Crystal record: CdGeNP (P3m1)

CdGeNP was built from MgGeNP (P3m1; itself made from AlN by substitution) by replacing Mg by Cd.

We optimised the atoms and lattice with plane-wave PBEsol in VASP, keeping the symmetry. For comparison we relaxed it with the machine-learned potential PET-OMat-S.

Computing times, on virtual CPUs of a shared server
Method | k-points | One run
PBEsol (VASP) | 12×12×5 | 65 s on 1 CPU
rSCAN (VASP) | 12×12×5 | 3.2 min on 1 CPU
PET-OMat-S | n/a | under 1 s on 1 CPU
One run is the wall time to compute the 4-atom cell from scratch, at fixed geometry with those k-points, plus any analysis of its bands, orbitals and charges, which differs between methods.

A machine-learned potential finds that this structure, once disturbed, distorts and gains at least 339 meV per atom. The density of states is a broadened average over interpolated bands, and can be 20% or more from the value at the Fermi level itself. The formation energy's elemental references include orthorhombic P. The Fermi velocity is from interpolated bands, which at times puts it 10 to 20% too low.

The crystal is trigonal (P3m1). Its primitive cell in JSON:
{"lattice_angstrom": [[3.4471, 0.0, 0.0], [-1.7236, 2.9853, 0.0], [0.0, 0.0, 6.6728]], "species": ["N", "Cd", "P", "Ge"], "fractional": [[0.0, 0.0, 0.8942], [0.0, 0.0, 0.5597], [0.6667, 0.3333, 0.3278], [0.6667, 0.3333, 0.9783]]}

At 0 K, PET-OMat-S finds it unstable against strain. In PBEsol it is unstable against its elements.

Method | Formation energy (eV/atom) | Volume per atom (Å³) | Density of states at E_F (states/eV per atom) | Mean Fermi velocity (10⁵ m/s)
PBEsol | 0.420 | 17.17 | 0.55 | 4.3
PET-OMat-S | 0.431 | 18.21 | n/a | n/a

It has no band gap in PBEsol.